Computed properties of WMo2C3 (Amm2)

The starting structure is that of MoC (P-6m2), with 1/3 of the Mo replaced by W in one ordered arrangement.

Structure relaxed by r2SCAN in our DFT code. Relaxed separately: PBEsol (our DFT code).

Computing times, on virtual CPUs of a shared AMD EPYC server
Method | k-points | One run
r2SCAN (our DFT code) | 13×13×13 | 1.9 min on 1 CPU
PBEsol (our DFT code) | 13×13×13 | 58 s on 1 CPU
mBEEF (VASP) | 13×13×13 | not given
r2SCAN+rVV10 (VASP) | 13×13×13 | not given
HSE12s (our DFT code) | 11×11×11 | 53 s on 8 CPUs
HSE06 (our DFT code) | 11×11×11 | 47 s on 8 CPUs
RPA@PBEsol (VASP) | n/a | not given
PBEsol+DMFT (w2dynamics) | 12×12×12 | not given
One run is the wall time to compute the 6-atom cell from scratch, at fixed geometry with those k-points, plus any analysis of its bands, orbitals and charges, which differs between methods. The RPA's time for a cell covers about twenty starts of its program, on the primitive cell and several k-meshes, which count as one run. DMFT's k-points and times are for primitive cells, which can have fewer atoms, and one run covers its bands and all the iterations of its loop.

The formation energy's elemental references include diamond-cubic C. The plasma energy is the unscreened one, from the bands' slopes on the Fermi surface, which was sampled on a fine grid of its own, and not on the k-mesh. It is not the plasmon's energy, which is shifted by transitions between bands. Among metals that have been measured, Drude fits to optical data mostly come within 10% of such values for simple and noble metals. They are up to about 40% lower for transition metals and their compounds, and lower still for strongly correlated ones. The mean over directions is a root mean square. Spin-orbit coupling can matter with W: in tests on metals with 5d elements, it lowered the plasma energy by 5% typically and 17% at most. The resistivity is only the part that phonons cause in a perfect, ordered crystal, by the Boltzmann equation with harmonic phonons and no thermal expansion. In tests, half of 74 compounds measured 1.1 to 2 times r2SCAN's value, or 1.2 to 2.1 times PBEsol's, in part from their defects. A quarter measured more, carbides often several times as much, and a few about a third less than was computed. Spin-orbit coupling is left out, and can matter with W: in tests with Ta, W, Re, Ir and Pt, leaving it out put the resistivity 4 to 36% low. The mean over directions is the inverse of the mean conductivity, and is near a polycrystal's value.

Method | Formation energy (eV/atom) | Volume per atom (Å³) | Resistivity from phonons at 300 K (mean over directions), in μΩ cm | Drude plasma energy (mean over directions), in eV
r2SCAN | −0.222 | 10.37 | 10.7 | 3.71
PBEsol | −0.234 | 10.20 | 9.3 | 3.83

It has no band gap in r2SCAN, and the states at the Fermi level are mainly Mo d and W d. It has none in HSE12s or HSE06 either. Dynamical mean-field theory (PBEsol+DMFT in w2dynamics; U = 3.2 eV and J = 0.53 eV on Mo d) describes the paramagnet at 600 K. Such results depend on U and J. The paramagnet is a Fermi liquid. It has a mass enhancement of 1.0 and no large unscreened d moment.

At 0 K, r2SCAN finds no imaginary vibration in a supercell of 750 atoms. The RPA's numerical error is about 5 meV per atom in a crystal with a clear gap and 15 in one without, or at times three times that, so it doesn't resolve smaller differences. In RPA@PBEsol (VASP), at the r2SCAN geometry and so with some strain energy, this crystal's formation energy from the elements is −0.196 eV/atom.

The crystal is orthorhombic, Amm2 (No. 38), with a = 2.824 Å, b = 2.911 Å, c = 15.130 Å. Its sites are C 2b (1/2, 0, 0.4440), 2b (1/2, 0, 0.1112), 2b (1/2, 0, 0.7783); Mo 2a (0, 0, 0.0001), 2a (0, 0, 0.6663); W 2a (0, 0, 0.3335).